Relaxed structures: Ti2Ni

Superlattices of Ti2Ni and Ti2Pt were built with (001) interfaces. Each has n planes of Ni and then n of Pt, and n was varied. Each stands free: its atoms and lattice relaxed, so the two kinds of layer share one in-plane lattice. The two pure crystals are given unstrained, in the same structure.

Ti2Ni (I4/mmm), relaxed in r2SCAN:
{"group": "I4/mmm", "cell": {"a": 2.992, "c": 9.68}, "sites": [["Ni", "2a", 0, 0, 0], ["Ti", "4e", 0, 0, 0.3429]]}

Ti2Ni (I4/mmm), relaxed in PBEsol:
{"group": "I4/mmm", "cell": {"a": 2.973, "c": 9.582}, "sites": [["Ni", "2a", 0, 0, 0], ["Ti", "4e", 0, 0, 0.3428]]}

Ti2Ni (I4/mmm), relaxed in HSE06:
{"group": "I4/mmm", "cell": {"a": 2.979, "c": 9.724}, "sites": [["Ni", "2a", 0, 0, 0], ["Ti", "4e", 0, 0, 0.342]]}

Ti4NiPt (P4/mmm), 1 + 1 superlattice, relaxed in PBEsol:
{"group": "P4/mmm", "cell": {"a": 3.054, "c": 9.558}, "sites": [["Ni", "1d", 0.5, 0.5, 0.5], ["Pt", "1a", 0, 0, 0], ["Ti", "2g", 0, 0, 0.3468], ["Ti", "2h", 0.5, 0.5, 0.1689]]}

Ti4NiPt (P4/mmm), 1 + 1 superlattice, relaxed in HSE06:
{"group": "P4/mmm", "cell": {"a": 3.036, "c": 9.836}, "sites": [["Ni", "1d", 0.5, 0.5, 0.5], ["Pt", "1a", 0, 0, 0], ["Ti", "2g", 0, 0, 0.3465], ["Ti", "2h", 0.5, 0.5, 0.1699]]}

Ti4NiPt (P4/nmm), 2 + 2 superlattice, relaxed in PBEsol:
{"group": "P4/nmm", "origin": 2, "cell": {"a": 3.056, "c": 19.088}, "sites": [["Ni", "2c", 0.25, 0.25, 0.622], ["Pt", "2c", 0.25, 0.25, 0.1281], ["Ti", "2c", 0.25, 0.25, 0.3017], ["Ti", "2c", 0.25, 0.25, 0.4551], ["Ti", "2c", 0.25, 0.25, 0.7871], ["Ti", "2c", 0.25, 0.25, 0.9559]]}

Ti4NiPt (P4/nmm), 2 + 2 superlattice, relaxed in HSE06:
{"group": "P4/nmm", "origin": 2, "cell": {"a": 3.034, "c": 19.71}, "sites": [["Ni", "2c", 0.25, 0.25, 0.6209], ["Pt", "2c", 0.25, 0.25, 0.1291], ["Ti", "2c", 0.25, 0.25, 0.3026], ["Ti", "2c", 0.25, 0.25, 0.4554], ["Ti", "2c", 0.25, 0.25, 0.7858], ["Ti", "2c", 0.25, 0.25, 0.9558]]}

Ti2Pt (I4/mmm), relaxed in r2SCAN:
{"group": "I4/mmm", "cell": {"a": 3.148, "c": 9.607}, "sites": [["Pt", "2a", 0, 0, 0], ["Ti", "4e", 0, 0, 0.3362]]}

Ti2Pt (I4/mmm), relaxed in HSE06:
{"group": "I4/mmm", "cell": {"a": 3.107, "c": 9.787}, "sites": [["Pt", "2a", 0, 0, 0], ["Ti", "4e", 0, 0, 0.3352]]}
